Crystal record: Mn3Co2PtRu2 (Fmm2)

Mn3Co2PtRu2 was derived from Fe3Co2PtNi2 (Fmmm; itself made from CoFe by substitution) by replacing Fe by Mn, then replacing Ni by Ru.

Structure relaxed by PBEsol in a DFT program.

Computing times, on virtual CPUs of a shared AMD EPYC server
Method | k-points | One run
PBEsol | 7×7×5 | 2.9 min on 4 CPUs
PBEsol+DMFT (w2dynamics) | 8×8×8 | not given
One run is the wall time to compute the 16-atom cell from scratch, at fixed geometry with those k-points, plus any analysis of its bands, orbitals and charges, which differs between methods. DMFT's k-points and times are for primitive cells, which can have fewer atoms, and one run covers its bands and all the iterations of its loop.

The formation energy's elemental references include antiferromagnetic fcc Mn. The density of states is a broadened average over interpolated bands, and can be 20% or more from the value at the Fermi level itself. Bulk Mn3Co2PtRu2 was computed with one antiparallel order, which can lower its symmetry. At its relaxed geometry under PBEsol, the parallel order ends about 105 meV per magnetic atom lower, so the moment, gap and stability given are not the ground state's.

The crystal is orthorhombic (Fmm2). Its 16-atom cell in POSCAR format:
Mn3Co2PtRu2
1.0
0.0905 -5.1687 0
5.1693 -0.0371 0
0 0 7.167
Mn Co Ru Pt
6 4 4 2
Direct
0.2537 0.2537 0.7539
0 0 0.488
0.7463 0.7463 0.7539
0.7537 0.7537 0.2539
0.5 0.5 0.9881
0.2463 0.2463 0.2539
0.2466 0.7534 0.7515
0.7534 0.2466 0.7515
0.7466 0.2534 0.2514
0.2534 0.7466 0.2514
0 0.5 0.9994
0 0.5 0.4994
0.5 0 0.4994
0.5 0 0.9994
0 0 0.0024
0.5 0.5 0.5024

Property | PBEsol
Formation energy (eV/atom) | 0.024
Volume per atom (Å³) | 11.97
Density of states within 0.4 eV of E_F (states/eV per atom) | 1.21

It has no band gap in PBEsol, and the states at the Fermi level are mainly Mn d, Co d and Ru d. r2SCAN in a DFT program has no result, as it relaxes the crystal to another structure. The hybrid HSE06 in a DFT program has no result, as its electronic state failed the program's own checks. Dynamical mean-field theory (PBEsol+DMFT in w2dynamics; U = 7.3 eV and J = 0.88 eV on Co d; U = 6 eV and J = 0.76 eV on Mn d; U = 4.7 eV and J = 0.62 eV on Ru d) describes the paramagnet at 600 K. Such results depend on U and J. The paramagnet is a metal whose carriers scatter off the localised d electrons of Mn, so no mass enhancement is given. It has unscreened d moments of up to 2.1 μB.

In PBEsol it is unstable against its elements.